Relaxed structures: Sc3AsS2

In Sc3AsS2, every Sc atom was replaced by Y or Lu. Each began in the structure of Sc3AsS2, and the atoms and the lattice relaxed within its symmetry.

Sc3AsS2 (P-3m1), relaxed in LDA (VASP):
{"group": "P-3m1", "cell": {"a": 3.677, "c": 8.98}, "sites": [["As", "1b", 0, 0, 0.5], ["S", "2d", "1/3", "2/3", 0.838], ["Sc", "1a", 0, 0, 0], ["Sc", "2d", "1/3", "2/3", 0.3255]]}

Sc3AsS2 (P-3m1), relaxed in BEEF-vdW (VASP):
{"group": "P-3m1", "cell": {"a": 3.768, "c": 9.211}, "sites": [["As", "1b", 0, 0, 0.5], ["S", "2d", "1/3", "2/3", 0.8383], ["Sc", "1a", 0, 0, 0], ["Sc", "2d", "1/3", "2/3", 0.3281]]}

Sc3AsS2 (P-3m1), relaxed in rev-vdW-DF2 (CP2K):
{"group": "P-3m1", "cell": {"a": 3.736, "c": 9.124}, "sites": [["As", "1b", 0, 0, 0.5], ["S", "2d", "1/3", "2/3", 0.8385], ["Sc", "1a", 0, 0, 0], ["Sc", "2d", "1/3", "2/3", 0.3255]]}

Y3AsS2 (P-3m1), relaxed in LDA (VASP):
{"group": "P-3m1", "cell": {"a": 3.915, "c": 9.502}, "sites": [["As", "1b", 0, 0, 0.5], ["S", "2d", "1/3", "2/3", 0.8382], ["Y", "1a", 0, 0, 0], ["Y", "2d", "1/3", "2/3", 0.3269]]}

Y3AsS2 (P-3m1), relaxed in BEEF-vdW (VASP):
{"group": "P-3m1", "cell": {"a": 4.002, "c": 9.721}, "sites": [["As", "1b", 0, 0, 0.5], ["S", "2d", "1/3", "2/3", 0.8386], ["Y", "1a", 0, 0, 0], ["Y", "2d", "1/3", "2/3", 0.3288]]}

Y3AsS2 (P-3m1), relaxed in r2SCAN+SOC (our DFT code):
{"group": "P-3m1", "cell": {"a": 3.991, "c": 9.699}, "sites": [["As", "1b", 0, 0, 0.5], ["S", "2d", "1/3", "2/3", 0.8384], ["Y", "1a", 0, 0, 0], ["Y", "2d", "1/3", "2/3", 0.3291]]}

Y3AsS2 (P-3m1), relaxed in rev-vdW-DF2 (CP2K):
{"group": "P-3m1", "cell": {"a": 3.977, "c": 9.636}, "sites": [["As", "1b", 0, 0, 0.5], ["S", "2d", "1/3", "2/3", 0.8388], ["Y", "1a", 0, 0, 0], ["Y", "2d", "1/3", "2/3", 0.3271]]}

Lu3AsS2 (P-3m1), relaxed in PBEsol (our DFT code):
{"group": "P-3m1", "cell": {"a": 3.842, "c": 9.304}, "sites": [["As", "1b", 0, 0, 0.5], ["Lu", "1a", 0, 0, 0], ["Lu", "2d", "1/3", "2/3", 0.3266], ["S", "2d", "1/3", "2/3", 0.8388]]}

Lu3AsS2 (P-3m1), relaxed in LDA (VASP):
{"group": "P-3m1", "cell": {"a": 3.812, "c": 9.236}, "sites": [["As", "1b", 0, 0, 0.5], ["Lu", "1a", 0, 0, 0], ["Lu", "2d", "1/3", "2/3", 0.3262], ["S", "2d", "1/3", "2/3", 0.8386]]}

Lu3AsS2 (P-3m1), relaxed in BEEF-vdW (VASP):
{"group": "P-3m1", "cell": {"a": 3.917, "c": 9.48}, "sites": [["As", "1b", 0, 0, 0.5], ["Lu", "1a", 0, 0, 0], ["Lu", "2d", "1/3", "2/3", 0.3285], ["S", "2d", "1/3", "2/3", 0.8394]]}

Lu3AsS2 (P-3m1), relaxed in r2SCAN+SOC (our DFT code):
{"group": "P-3m1", "cell": {"a": 3.878, "c": 9.403}, "sites": [["As", "1b", 0, 0, 0.5], ["Lu", "1a", 0, 0, 0], ["Lu", "2d", "1/3", "2/3", 0.3283], ["S", "2d", "1/3", "2/3", 0.8389]]}

Lu3AsS2 (P-3m1), relaxed in rev-vdW-DF2 (CP2K):
{"group": "P-3m1", "cell": {"a": 3.871, "c": 9.359}, "sites": [["As", "1b", 0, 0, 0.5], ["Lu", "1a", 0, 0, 0], ["Lu", "2d", "1/3", "2/3", 0.3263], ["S", "2d", "1/3", "2/3", 0.8393]]}

Y3AsS2 (P-3m1), held on the lattice of Sc3AsS2, relaxed in r2SCAN (our DFT code):
{"group": "P-3m1", "cell": {"a": 3.753, "c": 9.16}, "sites": [["As", "1b", 0, 0, 0.5], ["S", "2d", "1/3", "2/3", 0.8379], ["Y", "1a", 0, 0, 0], ["Y", "2d", "1/3", "2/3", 0.326]]}

Y3AsS2 (P-3m1), held on the lattice of Sc3AsS2, relaxed in PBEsol (our DFT code):
{"group": "P-3m1", "cell": {"a": 3.707, "c": 9.05}, "sites": [["As", "1b", 0, 0, 0.5], ["S", "2d", "1/3", "2/3", 0.8377], ["Y", "1a", 0, 0, 0], ["Y", "2d", "1/3", "2/3", 0.3248]]}

Y3AsS2 (P-3m1), held on the lattice of Sc3AsS2, relaxed in LDA (VASP):
{"group": "P-3m1", "cell": {"a": 3.677, "c": 8.98}, "sites": [["As", "1b", 0, 0, 0.5], ["S", "2d", "1/3", "2/3", 0.8376], ["Y", "1a", 0, 0, 0], ["Y", "2d", "1/3", "2/3", 0.3246]]}

Y3AsS2 (P-3m1), held on the lattice of Sc3AsS2, relaxed in BEEF-vdW (VASP):
{"group": "P-3m1", "cell": {"a": 3.768, "c": 9.211}, "sites": [["As", "1b", 0, 0, 0.5], ["S", "2d", "1/3", "2/3", 0.838], ["Y", "1a", 0, 0, 0], ["Y", "2d", "1/3", "2/3", 0.3256]]}

Y3AsS2 (P-3m1), held on the lattice of Sc3AsS2, relaxed in r2SCAN+SOC (our DFT code):
{"group": "P-3m1", "cell": {"a": 3.752, "c": 9.165}, "sites": [["As", "1b", 0, 0, 0.5], ["S", "2d", "1/3", "2/3", 0.8379], ["Y", "1a", 0, 0, 0], ["Y", "2d", "1/3", "2/3", 0.3261]]}

Y3AsS2 (P-3m1), held on the lattice of Sc3AsS2, relaxed in rev-vdW-DF2 (CP2K):
{"group": "P-3m1", "cell": {"a": 3.737, "c": 9.124}, "sites": [["As", "1b", 0, 0, 0.5], ["S", "2d", "1/3", "2/3", 0.8381], ["Y", "1a", 0, 0, 0], ["Y", "2d", "1/3", "2/3", 0.3246]]}
